Relaxed structures: MgCu9Sn2

The amount of Zn in MgCu9Sn2 was varied, by putting it in place of one Cu atom (site 1 of 3) in cells of 36 and 12 atoms. In each cell the atoms and the lattice relaxed.

MgCu9Sn2 (R-3m), relaxed in PBEsol (our DFT code) (doubtful: the k-mesh, or the interpolation on it, may be too coarse):
{"group": "R-3m", "cell": {"a": 4.956, "c": 23.873}, "sites": [["Cu", "3b", 0, 0, 0.5], ["Cu", "6c", 0, 0, 0.3336], ["Cu", "18h", 0.0028, 0.5014, 0.9167], ["Mg", "3a", 0, 0, 0], ["Sn", "6c", 0, 0, 0.1376]]}

MgCu9Sn2 (R-3m), relaxed in vdW-DF3-opt1 (Quantum ESPRESSO) (doubtful: the k-mesh, or the interpolation on it, may be too coarse):
{"group": "R-3m", "cell": {"a": 4.97, "c": 23.969}, "sites": [["Cu", "3b", 0, 0, 0.5], ["Cu", "6c", 0, 0, 0.3336], ["Cu", "18h", 0.0026, 0.5013, 0.917], ["Mg", "3a", 0, 0, 0], ["Sn", "6c", 0, 0, 0.1372]]}

MgCu9Sn2 (R-3m), relaxed in HSE06 (our DFT code) (doubtful: the k-mesh, or the interpolation on it, may be too coarse):
{"group": "R-3m", "cell": {"a": 5.051, "c": 24.096}, "sites": [["Cu", "3b", 0, 0, 0.5], ["Cu", "6c", 0, 0, 0.3338], ["Cu", "18h", 0.0036, 0.5018, 0.9161], ["Mg", "3a", 0, 0, 0], ["Sn", "6c", 0, 0, 0.138]]}

Zn substituting for Cu (site 1 of 3) in MgCu9Sn2 (R-3m), 3.7% Zn, relaxed in r2SCAN (our DFT code):
{"group": "C2/m", "cell": {"a": 8.606, "b": 14.895, "c": 8.558, "beta": 109.5}, "sites": [["Cu", "4h", 0, 0.1664, 0.5], ["Cu", "4i", 0.0838, 0.5, 0.2489], ["Cu", "4i", 0.1662, 0.5, 0.0002], ["Cu", "8j", 0.0841, 0.1655, 0.248], ["Cu", "8j", 0.1659, 0.2513, 0.751], ["Cu", "8j", 0.167, 0.1668, 0.9993], ["Cu", "8j", 0.1674, 0.4163, 0.7518], ["Cu", "8j", 0.1693, 0.0831, 0.7513], ["Mg", "2a", 0, 0, 0], ["Mg", "4g", 0, 0.3333, 0], ["Sn", "4i", 0.1323, 0, 0.4108], ["Sn", "8j", 0.1393, 0.3308, 0.4112], ["Zn", "2d", 0, 0.5, 0.5]]}

Zn substituting for Cu (site 1 of 3) in MgCu9Sn2 (R-3m), 3.7% Zn, relaxed in PBEsol (our DFT code):
{"group": "C2/m", "cell": {"a": 8.569, "b": 14.83, "c": 8.533, "beta": 109.49}, "sites": [["Cu", "4h", 0, 0.1664, 0.5], ["Cu", "4i", 0.0837, 0.5, 0.2488], ["Cu", "4i", 0.1665, 0.5, 0.0004], ["Cu", "8j", 0.0841, 0.1655, 0.2482], ["Cu", "8j", 0.1659, 0.2513, 0.7509], ["Cu", "8j", 0.1669, 0.1669, 0.9995], ["Cu", "8j", 0.1674, 0.4163, 0.7517], ["Cu", "8j", 0.1692, 0.0831, 0.7512], ["Mg", "2a", 0, 0, 0], ["Mg", "4g", 0, 0.3334, 0], ["Sn", "4i", 0.1323, 0, 0.4104], ["Sn", "8j", 0.1391, 0.3309, 0.4106], ["Zn", "2d", 0, 0.5, 0.5]]}

Zn substituting for Cu (site 1 of 3) in MgCu9Sn2 (R-3m), 3.7% Zn, relaxed in HSE06 (our DFT code):
{"group": "C2/m", "cell": {"a": 8.727, "b": 15.094, "c": 8.636, "beta": 109.43}, "sites": [["Cu", "4h", 0, 0.1666, 0.5], ["Cu", "4i", 0.0841, 0.5, 0.25], ["Cu", "4i", 0.1664, 0.5, 0], ["Cu", "8j", 0.0847, 0.1654, 0.2492], ["Cu", "8j", 0.1652, 0.2516, 0.7493], ["Cu", "8j", 0.1668, 0.4161, 0.75], ["Cu", "8j", 0.1674, 0.1666, 0.9989], ["Cu", "8j", 0.1689, 0.083, 0.7492], ["Mg", "2a", 0, 0, 0], ["Mg", "4g", 0, 0.3332, 0], ["Sn", "4i", 0.1325, 0, 0.4123], ["Sn", "8j", 0.14, 0.3307, 0.4128], ["Zn", "2d", 0, 0.5, 0.5]]}

Zn substituting for Cu (site 1 of 3) in MgCu9Sn2 (R-3m), 11.1% Zn, relaxed in r2SCAN (our DFT code) (doubtful: the k-mesh, or the interpolation on it, may be too coarse):
{"group": "R-3m", "cell": {"a": 4.987, "c": 24.323}, "sites": [["Cu", "6c", 0, 0, 0.3333], ["Cu", "18h", 0.0024, 0.5012, 0.9176], ["Mg", "3a", 0, 0, 0], ["Sn", "6c", 0, 0, 0.1343], ["Zn", "3b", 0, 0, 0.5]]}

Zn substituting for Cu (site 1 of 3) in MgCu9Sn2 (R-3m), 11.1% Zn, relaxed in PBEsol (our DFT code) (doubtful: the k-mesh, or the interpolation on it, may be too coarse):
{"group": "R-3m", "cell": {"a": 4.969, "c": 24.22}, "sites": [["Cu", "6c", 0, 0, 0.3333], ["Cu", "18h", 0.0024, 0.5012, 0.9175], ["Mg", "3a", 0, 0, 0], ["Sn", "6c", 0, 0, 0.1345], ["Zn", "3b", 0, 0, 0.5]]}

Zn substituting for Cu (site 1 of 3) in MgCu9Sn2 (R-3m), 11.1% Zn, relaxed in vdW-DF3-opt1 (Quantum ESPRESSO) (doubtful: the k-mesh, or the interpolation on it, may be too coarse):
{"group": "R-3m", "cell": {"a": 4.985, "c": 24.315}, "sites": [["Cu", "6c", 0, 0, 0.3332], ["Cu", "18h", 0.0022, 0.5011, 0.9178], ["Mg", "3a", 0, 0, 0], ["Sn", "6c", 0, 0, 0.1339], ["Zn", "3b", 0, 0, 0.5]]}

Zn substituting for Cu (site 1 of 3) in MgCu9Sn2 (R-3m), 11.1% Zn, relaxed in HSE06 (our DFT code) (doubtful: the k-mesh, or the interpolation on it, may be too coarse):
{"group": "R-3m", "cell": {"a": 5.047, "c": 24.622}, "sites": [["Cu", "6c", 0, 0, 0.3333], ["Cu", "18h", 0.0027, 0.5014, 0.9171], ["Mg", "3a", 0, 0, 0], ["Sn", "6c", 0, 0, 0.1347], ["Zn", "3b", 0, 0, 0.5]]}
